Relaxed structures: Hf3NbO8

Hydrostatic pressure was applied to Hf3NbO8. The atoms and the lattice relaxed at each pressure.

Hf3NbO8 (Pm-3m), unstable to distortion according to a learned potential, relaxed in PBEsol (GPAW):
{"group": "Pm-3m", "cell": {"a": 5.022}, "sites": [["Hf", "3c", 0, 0.5, 0.5], ["Nb", "1a", 0, 0, 0], ["O", "8g", 0.2485, 0.2485, 0.2485]]}

Hf3NbO8 (Pm-3m), at 1.5 GPa, relaxed in PBEsol (GPAW):
{"group": "Pm-3m", "cell": {"a": 5.013}, "sites": [["Hf", "3c", 0, 0.5, 0.5], ["Nb", "1a", 0, 0, 0], ["O", "8g", 0.2485, 0.2485, 0.2485]]}

Hf3NbO8 (Pm-3m), at 3 GPa, relaxed in PBEsol (GPAW):
{"group": "Pm-3m", "cell": {"a": 5.004}, "sites": [["Hf", "3c", 0, 0.5, 0.5], ["Nb", "1a", 0, 0, 0], ["O", "8g", 0.2485, 0.2485, 0.2485]]}

Hf3NbO8 (Pm-3m), at 4.5 GPa, relaxed in PBEsol (GPAW):
{"group": "Pm-3m", "cell": {"a": 4.996}, "sites": [["Hf", "3c", 0, 0.5, 0.5], ["Nb", "1a", 0, 0, 0], ["O", "8g", 0.2485, 0.2485, 0.2485]]}
